Relaxed structures: Ga4P2AsSb

In Ga4P2AsSb, every P atom was replaced by N or Bi. Each began in the structure of Ga4P2AsSb, and the atoms and the lattice relaxed within its symmetry.

Ga4P2AsSb (P3m1), relaxed in HSE06:
{"group": "P3m1", "cell": {"a": 4.009, "c": 13.242}, "sites": [["As", "1a", 0, 0, 0.4476], ["Ga", "1a", 0, 0, 0.2626], ["Ga", "1a", 0, 0, 0.7467], ["Ga", "1c", "2/3", "1/3", 0.5105], ["Ga", "1c", "2/3", "1/3", 0.9827], ["P", "1a", 0, 0, 0.9269], ["P", "1c", "2/3", "1/3", 0.6903], ["Sb", "1c", "2/3", "1/3", 0.1827]]}

Ga4N2AsSb (P3m1), unstable to distortion according to a learned potential, relaxed in r2SCAN:
{"group": "P3m1", "cell": {"a": 3.269, "c": 15.235}, "sites": [["As", "1a", 0, 0, 0.4897], ["Ga", "1a", 0, 0, 0.2953], ["Ga", "1a", 0, 0, 0.7554], ["Ga", "1c", "2/3", "1/3", 0.5869], ["Ga", "1c", "2/3", "1/3", 0.9261], ["N", "1a", 0, 0, 0.8816], ["N", "1c", "2/3", "1/3", 0.7132], ["Sb", "1c", "2/3", "1/3", 0.1017]]}

Ga4N2AsSb (P3m1), unstable to distortion according to a learned potential, relaxed in PBEsol:
{"group": "P3m1", "cell": {"a": 3.235, "c": 15.107}, "sites": [["As", "1a", 0, 0, 0.4819], ["Ga", "1a", 0, 0, 0.2908], ["Ga", "1a", 0, 0, 0.7568], ["Ga", "1c", "2/3", "1/3", 0.586], ["Ga", "1c", "2/3", "1/3", 0.9295], ["N", "1a", 0, 0, 0.8844], ["N", "1c", "2/3", "1/3", 0.7135], ["Sb", "1c", "2/3", "1/3", 0.1071]]}

Ga4N2AsSb (P3m1), unstable to distortion according to a learned potential, relaxed in HSE06:
{"group": "P3m1", "cell": {"a": 3.28, "c": 15.139}, "sites": [["As", "1a", 0, 0, 0.4899], ["Ga", "1a", 0, 0, 0.2906], ["Ga", "1a", 0, 0, 0.7555], ["Ga", "1c", "2/3", "1/3", 0.5866], ["Ga", "1c", "2/3", "1/3", 0.9264], ["N", "1a", 0, 0, 0.8832], ["N", "1c", "2/3", "1/3", 0.7142], ["Sb", "1c", "2/3", "1/3", 0.1036]]}

Ga4Bi2AsSb (P3m1), relaxed in PBEsol:
{"group": "P3m1", "cell": {"a": 4.308, "c": 14.211}, "sites": [["As", "1a", 0, 0, 0.4347], ["Bi", "1a", 0, 0, 0.9393], ["Bi", "1c", "2/3", "1/3", 0.6771], ["Ga", "1a", 0, 0, 0.2603], ["Ga", "1a", 0, 0, 0.7474], ["Ga", "1c", "2/3", "1/3", 0.0108], ["Ga", "1c", "2/3", "1/3", 0.4834], ["Sb", "1c", "2/3", "1/3", 0.1969]]}

Ga4Bi2AsSb (P3m1), relaxed in HSE06:
{"group": "P3m1", "cell": {"a": 4.325, "c": 14.268}, "sites": [["As", "1a", 0, 0, 0.4346], ["Bi", "1a", 0, 0, 0.9394], ["Bi", "1c", "2/3", "1/3", 0.6776], ["Ga", "1a", 0, 0, 0.2601], ["Ga", "1a", 0, 0, 0.7475], ["Ga", "1c", "2/3", "1/3", 0.01], ["Ga", "1c", "2/3", "1/3", 0.4843], ["Sb", "1c", "2/3", "1/3", 0.1964]]}
